Relaxed structures: Co2Pt3Ni4

One point defect at a time was put into Co2Pt3Ni4: Co-on-Pt antisite (next to 4 Co, 6 Ni and 2 Pt); Pt vacancy (next to 3 Co, 7 Ni and 2 Pt). The perfect cell has 36 atoms. Its lattice was held, and the atoms relaxed.

Co2Pt3Ni4 (C2/m), spin-polarized, relaxed in PBEsol:
{"group": "C2/m", "cell": {"a": 10.965, "b": 3.583, "c": 5.838, "beta": 108.14}, "sites": [["Co", "4i", 0.172, 0.5, 0.0025], ["Ni", "4i", 0.0596, 0.5, 0.3303], ["Ni", "4i", 0.2198, 0, 0.327], ["Pt", "2a", 0, 0, 0], ["Pt", "4i", 0.1169, 0, 0.6656]]}

A neutral Co-on-Pt antisite (next to 4 Co, 6 Ni and 2 Pt) in Co2Pt3Ni4 (C2/m), 36-atom cell, spin-polarized, relaxed in PBEsol:
{"group": "C2/m", "cell": {"a": 11.676, "b": 7.165, "c": 10.965, "beta": 108.14}, "sites": [["Co", "2a", 0, 0, 0], ["Co", "4i", 0.0011, 0.5, 0.6721], ["Co", "4i", 0.0016, 0, 0.6727], ["Co", "8j", 0.0019, 0.2453, 0.1672], ["Ni", "4i", 0.1601, 0, 0.2153], ["Ni", "4i", 0.1645, 0.5, 0.2186], ["Ni", "4i", 0.165, 0.5, 0.5597], ["Ni", "4i", 0.1655, 0, 0.5598], ["Ni", "8j", 0.1625, 0.2469, 0.0584], ["Ni", "8j", 0.1636, 0.2489, 0.7212], ["Pt", "2b", 0, 0.5, 0], ["Pt", "4h", 0, 0.25, 0.5], ["Pt", "4i", 0.1636, 0, 0.8865], ["Pt", "4i", 0.167, 0.5, 0.8834], ["Pt", "8j", 0.1671, 0.2493, 0.3819]]}

A neutral Pt vacancy (next to 3 Co, 7 Ni and 2 Pt) in Co2Pt3Ni4 (C2/m), 36-atom cell, spin-polarized, relaxed in PBEsol:
35
Lattice="1.815 3.5827 -5.5488 1.815 -3.5827 -5.5488 -10.9649 0 0.006" pbc="T T T"
Pt -7.326 0 -11.066
Co 0.067 0 -11.045
Ni -5.548 0 -9.255
Ni -1.804 0 -9.261
Pt 1.811 0 -9.174
Pt -1.779 -1.798 -7.397
Ni 1.793 -1.789 -7.379
Ni -5.549 -1.73 -7.369
Ni -3.747 0 -7.379
Ni 0.017 0 -7.358
Ni -5.549 1.73 -7.369
Pt -1.779 1.798 -7.397
Ni 1.793 1.789 -7.379
Co -7.271 -1.768 -5.558
Pt -3.683 -1.788 -5.55
Co -0.048 -1.796 -5.558
Pt -9.074 0 -5.607
Co -5.622 0 -5.618
Co -7.271 1.768 -5.558
Pt -3.683 1.788 -5.55
Co -0.048 1.796 -5.558
Co -1.784 0 -5.525
Ni -9.095 -1.798 -3.685
Pt -5.574 -1.792 -3.688
Ni -1.838 -1.796 -3.727
Ni -7.349 0 -3.741
Ni -3.626 0 -3.718
Pt -0.041 0 -3.71
Ni -9.095 1.798 -3.685
Pt -5.574 1.792 -3.688
Ni -1.838 1.796 -3.727
Pt -9.071 0 -1.846
Ni -5.561 0 -1.832
Ni -1.796 0 -1.829
Co -7.371 0 -0.007
